Relaxed structures: NbV2WSi8

Hydrostatic pressure was applied to NbV2WSi8. The atoms and the lattice relaxed at each pressure.

NbV2WSi8 (Pmmm), at 2 GPa, relaxed in PBE (VASP):
{"group": "Pmmm", "cell": {"a": 3.184, "b": 6.389, "c": 7.907}, "sites": [["Nb", "1h", 0.5, 0.5, 0.5], ["Si", "2s", 0.5, 0, 0.1592], ["Si", "2t", 0.5, 0.5, 0.1581], ["Si", "4u", 0, 0.2464, 0.3256], ["V", "2m", 0, 0.249, 0], ["W", "1d", 0.5, 0, 0.5]]}

NbV2WSi8 (Pmmm), at 4 GPa, relaxed in PBE (VASP):
{"group": "Pmmm", "cell": {"a": 3.172, "b": 6.365, "c": 7.885}, "sites": [["Nb", "1h", 0.5, 0.5, 0.5], ["Si", "2s", 0.5, 0, 0.1591], ["Si", "2t", 0.5, 0.5, 0.1582], ["Si", "4u", 0, 0.2465, 0.3253], ["V", "2m", 0, 0.249, 0], ["W", "1d", 0.5, 0, 0.5]]}

NbV2WSi8 (Pmmm), at 8 GPa, relaxed in PBE (VASP):
{"group": "Pmmm", "cell": {"a": 3.15, "b": 6.32, "c": 7.843}, "sites": [["Nb", "1h", 0.5, 0.5, 0.5], ["Si", "2s", 0.5, 0, 0.1591], ["Si", "2t", 0.5, 0.5, 0.1582], ["Si", "4u", 0, 0.2467, 0.3248], ["V", "2m", 0, 0.2491, 0], ["W", "1d", 0.5, 0, 0.5]]}
